Monoclinic Ti2Pt3S5Se5 from first principles

The starting structure is that of PtSe2 (P-3m1), with 2/5 of the Pt replaced by Ti and 1/2 of the Se replaced by S in one ordered arrangement.

Method
Our DFT code relaxed the cell in r2SCAN+D3(BJ), with our DFT code's soft PAW datasets, plane waves to 500 eV, Gaussian smearing of 0.1 eV. That geometry also served for the hybrid HSE06+D3(BJ) (our DFT code). A copy was also relaxed with rVV10 (our DFT code).

Computing times, on virtual CPUs of a shared AMD EPYC server
Method | k-points | One run
r2SCAN+D3(BJ) (our DFT code) | 8×4×8 | 1.8 min on 4 CPUs
r2SCAN+D3(BJ) (VASP) | 8×4×8 | not given
rVV10 (our DFT code) | 8×4×8 | 2.4 min on 2 CPUs
r2SCAN (our DFT code) | 8×4×8 | 1.8 min on 2 CPUs
HSE06+D3(BJ) (our DFT code) | 5×2×5 | 78 s on 4 CPUs
HISS (our DFT code) | 5×2×5 | 2.2 min on 4 CPUs
One run is the wall time to compute the 15-atom cell from scratch, at fixed geometry with those k-points, plus any analysis of its bands, orbitals and charges, which differs between methods.

Spin-orbit coupling is left out of the properties listed below, though the crystal holds Pt. The formation energy's elemental references include the S8 molecule.

Structure
data_Ti2Pt3S5Se5
_symmetry_space_group_name_H-M 'Cm'
_symmetry_Int_Tables_number 8
_cell_length_a 21.589
_cell_length_b 3.564
_cell_length_c 8.37
_cell_angle_alpha 90
_cell_angle_beta 104.94
_cell_angle_gamma 90
loop_
_atom_site_label
_atom_site_fract_x
_atom_site_fract_y
_atom_site_fract_z
S1 0.688 0 0.3967
S2 0.109 0 0.9964
S3 0.3206 0 0.6137
S4 0.9144 0 0.4099
S5 0.5066 0 0.1975
Ti1 0.2086 0 0.5973
Ti2 0.8029 0 0.4062
Se1 0.2768 0 0.1832
Se2 0.7212 0 0.8243
Se3 0.8823 0 0.9966
Se4 0.486 0 0.7873
Se5 0.0875 0 0.5841
Pt1 0.9978 0 0.9991
Pt2 0.6021 0 0.799
Pt3 0.3962 0 0.2086

Properties
Property | r2SCAN+D3(BJ) | HSE06+D3(BJ) | rVV10
Band gap (eV) | 0.30 | 0.76 | 0.09
Formation energy (eV/atom) | −0.841 | n/a | −0.724
Volume per atom (Å³) | 20.74 | n/a | 21.25

In r2SCAN+D3(BJ) the gap is indirect; the valence edge is mainly Se p and S p; the conduction edge is mainly Ti d. The hybrid HISS in our DFT code disagrees on the band gap, giving 1.09 eV.